Relaxed structures: MgSiP2

Films of MgSiP2 with (10-10) faces were cut to different thicknesses. Each has the bulk's composition, and bare surfaces. The in-plane lattice was held at the bulk's, and all atoms relaxed.

The (10-10) surface of MgSiP2 (R-3m), 4.1 Å film, relaxed in PBE (VASP):
16
Lattice="18.8247 0 0 0 3.5112 0 0 0 16.0411" pbc="T T F"
P 10.772 1.756 5.807
P 7.475 0 6.444
Mg 5.605 1.756 6.9
Si 16.018 1.756 6.856
P 3.08 1.756 7.157
Si 9.049 1.756 7.264
Mg 11.665 0 7.471
P 17.21 0 7.769
P 14.164 1.756 8.272
Mg 0.885 1.756 8.57
Si 3.5 0 8.777
P 9.47 0 8.884
Mg 6.945 0 9.141
Si 15.357 0 9.185
P 5.075 1.756 9.597
P 1.778 0 10.234

The (10-10) surface of MgSiP2 (R-3m), 5.1 Å film, relaxed in PBE (VASP):
20
Lattice="18.8247 0 0 0 3.5112 0 0 0 17.0547" pbc="T T F"
P 1.355 1.756 6.386
P 8.921 0 6.838
P 10.92 1.756 6.781
Mg 12.942 0 6.911
Si 2.575 0 7.25
P 4.392 1.756 7.257
Mg 6.93 1.756 7.418
P 16.507 0 7.5
Si 14.999 1.756 7.546
Mg 0 1.756 8.527
Si 9.412 1.756 8.527
Si 3.826 1.756 9.509
P 2.318 0 9.555
Mg 11.895 1.756 9.637
Si 16.25 0 9.805
P 14.433 1.756 9.798
Mg 5.883 0 10.144
P 9.904 0 10.216
P 7.904 1.756 10.274
P 17.47 1.756 10.668

The (10-10) surface of MgSiP2 (R-3m), 7.1 Å film, relaxed in PBE (VASP):
28
Lattice="18.8247 0 0 0 3.5112 0 0 0 19.0821" pbc="T T F"
P 11.088 1.756 6.134
P 1.985 1.756 6.491
Mg 6.64 1.756 6.584
Si 15.876 1.756 6.752
Mg 12.519 0 7.46
P 8.118 0 7.584
P 17.097 0 7.632
Si 3.008 0 7.684
Si 9.733 1.756 7.906
P 4.624 1.756 8.004
Mg 0.224 1.756 8.363
P 14.327 1.756 8.53
P 10.609 0 9.37
Mg 6.275 0 9.541
Si 15.687 0 9.541
P 1.941 0 9.712
P 17.047 1.756 10.552
Mg 12.325 1.756 10.719
P 7.926 1.756 11.078
Si 2.816 1.756 11.176
Si 9.542 0 11.399
P 4.432 0 11.498
P 14.278 0 11.45
Mg 0.031 0 11.622
Si 15.498 1.756 12.33
Mg 5.91 1.756 12.498
P 10.565 1.756 12.591
P 1.462 1.756 12.949
